Relaxed structures: Tl2BaSn2Te4

A uniaxial stress strained Tl2BaSn2Te4 along [010]. Positive strain is tensile. Indices refer to the conventional cell of the ordered crystal (C2/m). The atoms and the rest of the lattice relaxed, so that the only stress is the imposed one.

Tl2BaSn2Te4 (C2/m), relaxed in r2SCAN:
{"group": "C2/m", "cell": {"a": 18.572, "b": 4.485, "c": 9.029, "beta": 117.33}, "sites": [["Ba", "2a", 0, 0, 0], ["Sn", "4i", 0.2094, 0.5, 0.3502], ["Te", "4i", 0.0501, 0.5, 0.3302], ["Te", "4i", 0.2051, 0, 0.127], ["Tl", "4i", 0.1102, 0, 0.6694]]}

Tl2BaSn2Te4 (C2/m), relaxed in r2SCAN+rVV10:
{"group": "C2/m", "cell": {"a": 18.226, "b": 4.448, "c": 8.947, "beta": 117.28}, "sites": [["Ba", "2a", 0, 0, 0], ["Sn", "4i", 0.2111, 0.5, 0.3516], ["Te", "4i", 0.049, 0.5, 0.3307], ["Te", "4i", 0.2078, 0, 0.1263], ["Tl", "4i", 0.1086, 0, 0.6728]]}

Tl2BaSn2Te4 (C2/m), -3% uniaxial strain along [010], relaxed in r2SCAN:
{"group": "C2/m", "cell": {"a": 18.671, "b": 4.351, "c": 9.123, "beta": 117.21}, "sites": [["Ba", "2a", 0, 0, 0], ["Sn", "4i", 0.2092, 0.5, 0.3507], ["Te", "4i", 0.0506, 0.5, 0.3319], ["Te", "4i", 0.2039, 0, 0.1254], ["Tl", "4i", 0.11, 0, 0.669]]}

Tl2BaSn2Te4 (C2/m), -3% uniaxial strain along [010], relaxed in PBEsol:
{"group": "C2/m", "cell": {"a": 18.006, "b": 4.293, "c": 8.878, "beta": 116.53}, "sites": [["Ba", "2a", 0, 0, 0], ["Sn", "4i", 0.2114, 0.5, 0.3505], ["Te", "4i", 0.0478, 0.5, 0.3342], ["Te", "4i", 0.2081, 0, 0.1197], ["Tl", "4i", 0.1081, 0, 0.6729]]}

Tl2BaSn2Te4 (C2/m), -3% uniaxial strain along [010], relaxed in r2SCAN+rVV10:
{"group": "C2/m", "cell": {"a": 18.342, "b": 4.315, "c": 9.037, "beta": 117.14}, "sites": [["Ba", "2a", 0, 0, 0], ["Sn", "4i", 0.2107, 0.5, 0.3519], ["Te", "4i", 0.0497, 0.5, 0.3328], ["Te", "4i", 0.2061, 0, 0.1242], ["Tl", "4i", 0.1088, 0, 0.6727]]}

Tl2BaSn2Te4 (C2/m), -1.5% uniaxial strain along [010], relaxed in r2SCAN:
{"group": "C2/m", "cell": {"a": 18.622, "b": 4.418, "c": 9.076, "beta": 117.27}, "sites": [["Ba", "2a", 0, 0, 0], ["Sn", "4i", 0.2094, 0.5, 0.3506], ["Te", "4i", 0.0504, 0.5, 0.3311], ["Te", "4i", 0.2045, 0, 0.1263], ["Tl", "4i", 0.1101, 0, 0.6691]]}

Tl2BaSn2Te4 (C2/m), -1.5% uniaxial strain along [010], relaxed in PBEsol:
{"group": "C2/m", "cell": {"a": 17.95, "b": 4.359, "c": 8.829, "beta": 116.61}, "sites": [["Ba", "2a", 0, 0, 0], ["Sn", "4i", 0.2117, 0.5, 0.3506], ["Te", "4i", 0.0476, 0.5, 0.3335], ["Te", "4i", 0.209, 0, 0.1209], ["Tl", "4i", 0.1079, 0, 0.6727]]}

Tl2BaSn2Te4 (C2/m), -1.5% uniaxial strain along [010], relaxed in r2SCAN+rVV10:
{"group": "C2/m", "cell": {"a": 18.285, "b": 4.382, "c": 8.992, "beta": 117.21}, "sites": [["Ba", "2a", 0, 0, 0], ["Sn", "4i", 0.211, 0.5, 0.3518], ["Te", "4i", 0.0494, 0.5, 0.3318], ["Te", "4i", 0.207, 0, 0.1253], ["Tl", "4i", 0.1087, 0, 0.6727]]}

Tl2BaSn2Te4 (C2/m), +1.5% uniaxial strain along [010], relaxed in r2SCAN:
{"group": "C2/m", "cell": {"a": 18.521, "b": 4.553, "c": 8.982, "beta": 117.38}, "sites": [["Ba", "2a", 0, 0, 0], ["Sn", "4i", 0.2095, 0.5, 0.3498], ["Te", "4i", 0.0498, 0.5, 0.3292], ["Te", "4i", 0.2057, 0, 0.1277], ["Tl", "4i", 0.1103, 0, 0.6696]]}

Tl2BaSn2Te4 (C2/m), +1.5% uniaxial strain along [010], relaxed in PBEsol:
{"group": "C2/m", "cell": {"a": 17.83, "b": 4.492, "c": 8.734, "beta": 116.78}, "sites": [["Ba", "2a", 0, 0, 0], ["Sn", "4i", 0.2122, 0.5, 0.3504], ["Te", "4i", 0.047, 0.5, 0.3316], ["Te", "4i", 0.2108, 0, 0.123], ["Tl", "4i", 0.1075, 0, 0.6726]]}

Tl2BaSn2Te4 (C2/m), +1.5% uniaxial strain along [010], relaxed in r2SCAN+rVV10:
{"group": "C2/m", "cell": {"a": 18.164, "b": 4.515, "c": 8.902, "beta": 117.34}, "sites": [["Ba", "2a", 0, 0, 0], ["Sn", "4i", 0.2113, 0.5, 0.3513], ["Te", "4i", 0.0486, 0.5, 0.3296], ["Te", "4i", 0.2086, 0, 0.1272], ["Tl", "4i", 0.1085, 0, 0.673]]}

Tl2BaSn2Te4 (C2/m), +3% uniaxial strain along [010], relaxed in r2SCAN:
{"group": "C2/m", "cell": {"a": 18.47, "b": 4.62, "c": 8.936, "beta": 117.43}, "sites": [["Ba", "2a", 0, 0, 0], ["Sn", "4i", 0.2094, 0.5, 0.3492], ["Te", "4i", 0.0495, 0.5, 0.3282], ["Te", "4i", 0.2063, 0, 0.1283], ["Tl", "4i", 0.1104, 0, 0.67]]}

Tl2BaSn2Te4 (C2/m), +3% uniaxial strain along [010], relaxed in PBEsol:
{"group": "C2/m", "cell": {"a": 17.768, "b": 4.558, "c": 8.686, "beta": 116.86}, "sites": [["Ba", "2a", 0, 0, 0], ["Sn", "4i", 0.2124, 0.5, 0.3501], ["Te", "4i", 0.0466, 0.5, 0.3305], ["Te", "4i", 0.2117, 0, 0.124], ["Tl", "4i", 0.1073, 0, 0.6726]]}

Tl2BaSn2Te4 (C2/m), +3% uniaxial strain along [010], relaxed in r2SCAN+rVV10:
{"group": "C2/m", "cell": {"a": 18.102, "b": 4.582, "c": 8.857, "beta": 117.41}, "sites": [["Ba", "2a", 0, 0, 0], ["Sn", "4i", 0.2113, 0.5, 0.3509], ["Te", "4i", 0.0482, 0.5, 0.3284], ["Te", "4i", 0.2095, 0, 0.128], ["Tl", "4i", 0.1085, 0, 0.6732]]}

Tl2BaSn2Te4 (C2/m), +3% uniaxial strain along [010], other dimensions held, relaxed in r2SCAN:
{"group": "C2/m", "cell": {"a": 18.573, "b": 4.62, "c": 9.029, "beta": 117.32}, "sites": [["Ba", "2a", 0, 0, 0], ["Sn", "4i", 0.2088, 0.5, 0.3489], ["Te", "4i", 0.0494, 0.5, 0.3271], ["Te", "4i", 0.2057, 0, 0.1297], ["Tl", "4i", 0.1106, 0, 0.6691]]}

Tl2BaSn2Te4 (C2/m), +3% uniaxial strain along [010], other dimensions held, relaxed in PBEsol:
{"group": "C2/m", "cell": {"a": 17.895, "b": 4.558, "c": 8.782, "beta": 116.7}, "sites": [["Ba", "2a", 0, 0, 0], ["Sn", "4i", 0.2116, 0.5, 0.3498], ["Te", "4i", 0.0467, 0.5, 0.3297], ["Te", "4i", 0.2107, 0, 0.1254], ["Tl", "4i", 0.1078, 0, 0.6723]]}

Tl2BaSn2Te4 (C2/m), +3% uniaxial strain along [010], other dimensions held, relaxed in r2SCAN+rVV10:
{"group": "C2/m", "cell": {"a": 18.226, "b": 4.582, "c": 8.948, "beta": 117.26}, "sites": [["Ba", "2a", 0, 0, 0], ["Sn", "4i", 0.2106, 0.5, 0.3506], ["Te", "4i", 0.0483, 0.5, 0.3276], ["Te", "4i", 0.2086, 0, 0.1292], ["Tl", "4i", 0.1089, 0, 0.6722]]}
